Computed properties of SrFe2TiO6 (R3)

This crystal was built from BaFe2HfO6 (R32; itself made from LaAlO3 by substitution) by replacing Hf by Ti, then replacing Ba by Sr.

Structure relaxed by PBEsol in the program VASP. Also run on that structure: the hybrid HSE06 (VASP) and local-orbital PBE+U (SIESTA; U = 3.5 eV on Fe 3d, U = 3 eV on Ti 3d).

Computing times, on virtual CPUs of a shared server
Method | k-points | One run
PBEsol (VASP) | 6×6×6 | not given
PBE+U (SIESTA) | 6×6×6 | 2.8 min on 4 CPUs
TPSS (VASP) | 6×6×6 | not given
HSE06 (VASP) | 3×3×3 | not given
One run is the wall time to compute the 10-atom cell from scratch, at fixed geometry with those k-points, plus any analysis of its bands, orbitals and charges, which differs between methods.

In PBEsol, the conduction edge lies off the points of symmetry and was only roughly located, which at times puts the electron mass 10% or more off. Bulk SrFe2TiO6 was computed with one antiparallel order, which can lower its symmetry. At its relaxed geometry under PBEsol, the parallel order ends about 325 meV per magnetic atom higher, and no other order was tried.

The crystal is trigonal (R3). Its primitive cell in POSCAR format:
SrFe2TiO6
1.0
-2.6151 1.5098 -4.6564
2.6151 1.5098 -4.6564
0 -3.0197 -4.6564
O Fe Sr Ti
6 2 1 1
Direct
0.6499 0.9935 0.3363
0.9935 0.3363 0.6499
0.3363 0.6499 0.9935
0.9476 0.4614 0.0421
0.0421 0.9476 0.4614
0.4614 0.0421 0.9476
0.7473 0.7473 0.7473
0.2581 0.2581 0.2581
0.5144 0.5144 0.5144
0.0494 0.0494 0.0494

Property | Method and value
Band gap (eV) | PBEsol gives 0.64, HSE06 gives 3.21, PBE+U gives 1.94
Formation energy (eV/atom) | PBEsol gives −2.200
Volume per atom (Å³) | PBEsol gives 11.03
Harmonic-mean electron mass (m_e) | PBEsol gives 4.044

In PBEsol the gap is indirect; the valence edge is mainly Fe d and O p; the conduction edge is mainly Fe d. In Quantum ESPRESSO, PBEsol gives a band gap of 0.74 eV.

At 0 K, the machine-learned potential MACE-MPA-0 finds no imaginary vibration in a supercell of 80 atoms.